Relaxed structures: CaGa2

In CaGa2, every Ca atom was replaced by Li, Sr, Y or Ba. Each began in the structure of CaGa2, and the atoms and the lattice relaxed within its symmetry.

BaGa2 (P6/mmm), relaxed in PBEsol (VASP):
{"group": "P6/mmm", "cell": {"a": 4.377, "c": 5.064}, "sites": [["Ba", "1a", 0, 0, 0], ["Ga", "2d", "1/3", "2/3", 0.5]]}

BaGa2 (P6/mmm), held on the lattice of CaGa2, relaxed in PBEsol (VASP) (doubtful):
{"group": "P6/mmm", "cell": {"a": 4.331, "c": 3.944}, "sites": [["Ba", "1a", 0, 0, 0], ["Ga", "2d", "1/3", "2/3", 0.5]]}
